Relaxed structures: ZrO2

Biaxial strain was applied to ZrO2 in the (001) plane. Positive strain is tensile. The atoms and the rest of the lattice relaxed, so that the only stress is the imposed one.

ZrO2 (P21/c), -3% biaxial strain in the (001) plane, relaxed in PBE (VASP):
{"group": "P2_1/c", "cell": {"a": 5.036, "b": 5.087, "c": 5.517, "beta": 98.36}, "sites": [["O", "4e", 0.0552, 0.1971, 0.8721], ["O", "4e", 0.4479, 0.7455, 0.9692], ["Zr", "4e", 0.2751, 0.0413, 0.2124]]}

ZrO2 (P21/c), +3% biaxial strain in the (001) plane, relaxed in PBE (VASP):
{"group": "P2_1/c", "cell": {"a": 5.348, "b": 5.402, "c": 5.272, "beta": 101.1}, "sites": [["O", "4e", 0.0666, 0.1633, 0.8394], ["O", "4e", 0.4579, 0.742, 0.9762], ["Zr", "4e", 0.2743, 0.0464, 0.2092]]}

ZrO2 (P21/c), +3% biaxial strain in the (001) plane, other dimensions held, relaxed in PBE (VASP):
{"group": "P2_1/c", "cell": {"a": 5.347, "b": 5.402, "c": 5.384, "beta": 99.94}, "sites": [["O", "4e", 0.0635, 0.1733, 0.8517], ["O", "4e", 0.4612, 0.7412, 0.9674], ["Zr", "4e", 0.273, 0.0493, 0.2122]]}
